Relaxed structures: CsCl

The amount of Ba in CsCl was varied, by putting it in place of one Cs atom in cells of 32, 16 and 8 atoms. In each cell the atoms and the lattice relaxed.

Ba substituting for Cs in CsCl (Pm-3m), 6.25% Ba, spin-polarized, relaxed in PBE (Quantum ESPRESSO):
{"group": "Fm-3m", "cell": {"a": 16.722}, "sites": [["Ba", "4a", 0, 0, 0], ["Cl", "32f", 0.118, 0.118, 0.118], ["Cl", "32f", 0.127, 0.127, 0.373], ["Cs", "4b", 0, 0, 0.5], ["Cs", "8c", 0.25, 0.25, 0.25], ["Cs", "24d", 0, 0.25, 0.25], ["Cs", "24e", 0, 0, 0.2512]]}

Ba substituting for Cs in CsCl (Pm-3m), 12.5% Ba, spin-polarized, relaxed in PBE (Quantum ESPRESSO):
{"group": "Pm-3m", "cell": {"a": 8.297}, "sites": [["Ba", "1a", 0, 0, 0], ["Cl", "8g", 0.2412, 0.2412, 0.2412], ["Cs", "1b", 0.5, 0.5, 0.5], ["Cs", "3c", 0, 0.5, 0.5], ["Cs", "3d", 0, 0, 0.5]]}

Ba substituting for Cs in CsCl (Pm-3m), 25% Ba, spin-polarized, relaxed in PBE (Quantum ESPRESSO):
{"group": "Im-3m", "cell": {"a": 8.257}, "sites": [["Ba", "2a", 0, 0, 0], ["Cl", "8c", 0.25, 0.25, 0.25], ["Cs", "6b", 0, 0, 0.5]]}
